Relaxed structures: TiW7

In TiW7, one Ti atom in 4 was replaced by V or Hf. All runs used one cell of 32 atoms, in which the atoms and the lattice relaxed.

TiW7 (P4/mmm), relaxed in r2SCAN+SOC:
{"group": "P4/mmm", "cell": {"a": 4.475, "c": 6.328}, "sites": [["Ti", "1a", 0, 0, 0], ["W", "1b", 0, 0, 0.5], ["W", "1c", 0.5, 0.5, 0], ["W", "1d", 0.5, 0.5, 0.5], ["W", "4i", 0, 0.5, 0.2507]]}

TiW7 (P4/mmm), relaxed in HISS:
{"group": "P4/mmm", "cell": {"a": 4.454, "c": 6.307}, "sites": [["Ti", "1a", 0, 0, 0], ["W", "1b", 0, 0, 0.5], ["W", "1c", 0.5, 0.5, 0], ["W", "1d", 0.5, 0.5, 0.5], ["W", "4i", 0, 0.5, 0.2513]]}

TiW7 (P4/mmm), relaxed in HSE06:
{"group": "P4/mmm", "cell": {"a": 4.465, "c": 6.318}, "sites": [["Ti", "1a", 0, 0, 0], ["W", "1b", 0, 0, 0.5], ["W", "1c", 0.5, 0.5, 0], ["W", "1d", 0.5, 0.5, 0.5], ["W", "4i", 0, 0.5, 0.251]]}

V substituting for Ti in TiW7 (P4/mmm), 1 in 4, relaxed in r2SCAN:
{"group": "I4/mmm", "cell": {"a": 8.937, "c": 12.637}, "sites": [["Ti", "2b", 0, 0, 0.5], ["Ti", "4c", 0, 0.5, 0], ["V", "2a", 0, 0, 0], ["W", "4d", 0, 0.5, 0.25], ["W", "4e", 0, 0, 0.25], ["W", "8f", 0.25, 0.25, 0.25], ["W", "8h", 0.2499, 0.2499, 0.5], ["W", "16n", 0, 0.2477, 0.1243], ["W", "16n", 0, 0.2506, 0.3744]]}

V substituting for Ti in TiW7 (P4/mmm), 1 in 4, relaxed in PBEsol:
{"group": "I4/mmm", "cell": {"a": 8.89, "c": 12.571}, "sites": [["Ti", "2b", 0, 0, 0.5], ["Ti", "4c", 0, 0.5, 0], ["V", "2a", 0, 0, 0], ["W", "4d", 0, 0.5, 0.25], ["W", "4e", 0, 0, 0.2499], ["W", "8f", 0.25, 0.25, 0.25], ["W", "8h", 0.25, 0.25, 0.5], ["W", "16n", 0, 0.248, 0.124], ["W", "16n", 0, 0.2505, 0.3747]]}

V substituting for Ti in TiW7 (P4/mmm), 1 in 4, relaxed in r2SCAN+SOC:
{"group": "I4/mmm", "cell": {"a": 8.939, "c": 12.635}, "sites": [["Ti", "2b", 0, 0, 0.5], ["Ti", "4c", 0, 0.5, 0], ["V", "2a", 0, 0, 0], ["W", "4d", 0, 0.5, 0.25], ["W", "4e", 0, 0, 0.2501], ["W", "8f", 0.25, 0.25, 0.25], ["W", "8h", 0.2499, 0.2499, 0.5], ["W", "16n", 0, 0.2477, 0.1242], ["W", "16n", 0, 0.2506, 0.3744]]}

V substituting for Ti in TiW7 (P4/mmm), 1 in 4, relaxed in HISS:
{"group": "I4/mmm", "cell": {"a": 8.9, "c": 12.582}, "sites": [["Ti", "2b", 0, 0, 0.5], ["Ti", "4c", 0, 0.5, 0], ["V", "2a", 0, 0, 0], ["W", "4d", 0, 0.5, 0.25], ["W", "4e", 0, 0, 0.2503], ["W", "8f", 0.25, 0.25, 0.25], ["W", "8h", 0.2496, 0.2496, 0.5], ["W", "16n", 0, 0.2472, 0.1242], ["W", "16n", 0, 0.2508, 0.3741]]}

V substituting for Ti in TiW7 (P4/mmm), 1 in 4, relaxed in HSE06:
{"group": "I4/mmm", "cell": {"a": 8.92, "c": 12.61}, "sites": [["Ti", "2b", 0, 0, 0.5], ["Ti", "4c", 0, 0.5, 0], ["V", "2a", 0, 0, 0], ["W", "4d", 0, 0.5, 0.25], ["W", "4e", 0, 0, 0.2502], ["W", "8f", 0.25, 0.25, 0.25], ["W", "8h", 0.2497, 0.2497, 0.5], ["W", "16n", 0, 0.2474, 0.1242], ["W", "16n", 0, 0.2507, 0.3743]]}

Hf substituting for Ti in TiW7 (P4/mmm), 1 in 4, relaxed in r2SCAN:
{"group": "I4/mmm", "cell": {"a": 8.971, "c": 12.691}, "sites": [["Hf", "2a", 0, 0, 0], ["Ti", "2b", 0, 0, 0.5], ["Ti", "4c", 0, 0.5, 0], ["W", "4d", 0, 0.5, 0.25], ["W", "4e", 0, 0, 0.251], ["W", "8f", 0.25, 0.25, 0.25], ["W", "8h", 0.249, 0.249, 0.5], ["W", "16n", 0, 0.2496, 0.3748], ["W", "16n", 0, 0.2526, 0.1268]]}

Hf substituting for Ti in TiW7 (P4/mmm), 1 in 4, relaxed in PBEsol:
{"group": "I4/mmm", "cell": {"a": 8.925, "c": 12.623}, "sites": [["Hf", "2a", 0, 0, 0], ["Ti", "2b", 0, 0, 0.5], ["Ti", "4c", 0, 0.5, 0], ["W", "4d", 0, 0.5, 0.25], ["W", "4e", 0, 0, 0.251], ["W", "8f", 0.25, 0.25, 0.25], ["W", "8h", 0.249, 0.249, 0.5], ["W", "16n", 0, 0.2496, 0.3751], ["W", "16n", 0, 0.2526, 0.1264]]}

Hf substituting for Ti in TiW7 (P4/mmm), 1 in 4, relaxed in r2SCAN+SOC:
{"group": "I4/mmm", "cell": {"a": 8.973, "c": 12.694}, "sites": [["Hf", "2a", 0, 0, 0], ["Ti", "2b", 0, 0, 0.5], ["Ti", "4c", 0, 0.5, 0], ["W", "4d", 0, 0.5, 0.25], ["W", "4e", 0, 0, 0.2509], ["W", "8f", 0.25, 0.25, 0.25], ["W", "8h", 0.2491, 0.2491, 0.5], ["W", "16n", 0, 0.2496, 0.3748], ["W", "16n", 0, 0.2527, 0.1268]]}

Hf substituting for Ti in TiW7 (P4/mmm), 1 in 4, relaxed in HISS:
{"group": "I4/mmm", "cell": {"a": 8.934, "c": 12.654}, "sites": [["Hf", "2a", 0, 0, 0], ["Ti", "2b", 0, 0, 0.5], ["Ti", "4c", 0, 0.5, 0], ["W", "4d", 0, 0.5, 0.25], ["W", "4e", 0, 0, 0.2509], ["W", "8f", 0.25, 0.25, 0.25], ["W", "8h", 0.2491, 0.2491, 0.5], ["W", "16n", 0, 0.2495, 0.3746], ["W", "16n", 0, 0.2529, 0.1272]]}

Hf substituting for Ti in TiW7 (P4/mmm), 1 in 4, relaxed in HSE06:
{"group": "I4/mmm", "cell": {"a": 8.955, "c": 12.673}, "sites": [["Hf", "2a", 0, 0, 0], ["Ti", "2b", 0, 0, 0.5], ["Ti", "4c", 0, 0.5, 0], ["W", "4d", 0, 0.5, 0.25], ["W", "4e", 0, 0, 0.2509], ["W", "8f", 0.25, 0.25, 0.25], ["W", "8h", 0.249, 0.249, 0.5], ["W", "16n", 0, 0.2495, 0.3747], ["W", "16n", 0, 0.2528, 0.127]]}
